Monoclinic Co4Ni from first principles

The starting structure is that of Co (Fm-3m), with 1/5 of the Co replaced by Ni in one ordered arrangement.

PBEsol: plane-wave DFT (VASP), gave the structure
MACE-MPA-0: machine-learned potential, relaxed for itself
MS-PBEl: meta-GGA DFT (VASP), at the PBEsol geometry

Computing times, on virtual CPUs of a shared AMD EPYC server
Method | k-points | One run
PBEsol (VASP) | 16×16×16 | not given
MS-PBEl (VASP) | 16×16×16 | not given
MACE-MPA-0 | n/a | under 1 s on 1 CPU
PBEsol+DMFT (w2dynamics) | 14×14×14 | 11 min on 16 CPUs
One run is the wall time to compute the 5-atom cell from scratch, at fixed geometry with those k-points, plus any analysis of its bands, orbitals and charges, which differs between methods. DMFT's k-points and times are for primitive cells, which can have fewer atoms, and one run covers its bands and all the iterations of its loop.

MS-PBEl is a meta-GGA “made simple”, meant for molecules on metals. The density of states is a broadened average over interpolated bands, and can be 20% or more from the value at the Fermi level itself. Bulk Co4Ni was computed with parallel spins. At its relaxed geometry under PBEsol, one antiparallel start ends about 150 meV per magnetic atom higher, and no other order was tried.

Property | PBEsol | MACE-MPA-0 | MS-PBEl
Formation energy (eV/atom) | 0.013 | 0.008 | n/a
Spin moment per atom (μB) | 1.41 | n/a | 1.56
Volume per atom (Å³) | 10.36 | 10.93 | n/a
Bulk modulus (GPa) | n/a | 211 | n/a
Density of states at E_F (states/eV per atom) | 1.12 | n/a | 0.88

It has no band gap in PBEsol, and the states at the Fermi level are mainly Co d. Dynamical mean-field theory (PBEsol+DMFT in w2dynamics; U = 7.3 eV and J = 0.88 eV on Co d; U = 8.5 eV and J = 0.93 eV on Ni d) describes the paramagnet at 600 K. Such results depend on U and J. The paramagnet is a Fermi liquid. It has a mass enhancement of 2.1 and unscreened d moments of up to 0.7 μB.

At 0 K, MACE-MPA-0 finds no imaginary vibration in a supercell of 80 atoms.

The crystal is monoclinic (C2/m). Its primitive cell in JSON:
{"lattice_angstrom": [[0.0, -2.4387, 0.0], [-4.0605, 1.2194, -0.0057], [-1.1148, 1.2194, -5.2322]], "species": ["Co", "Co", "Co", "Co", "Ni"], "fractional": [[0.3017, 0.4008, 0.2025], [0.6983, 0.5992, 0.7975], [0.8999, 0.2004, 0.5994], [0.1001, 0.7996, 0.4006], [0.5, 0.0, 0.0]]}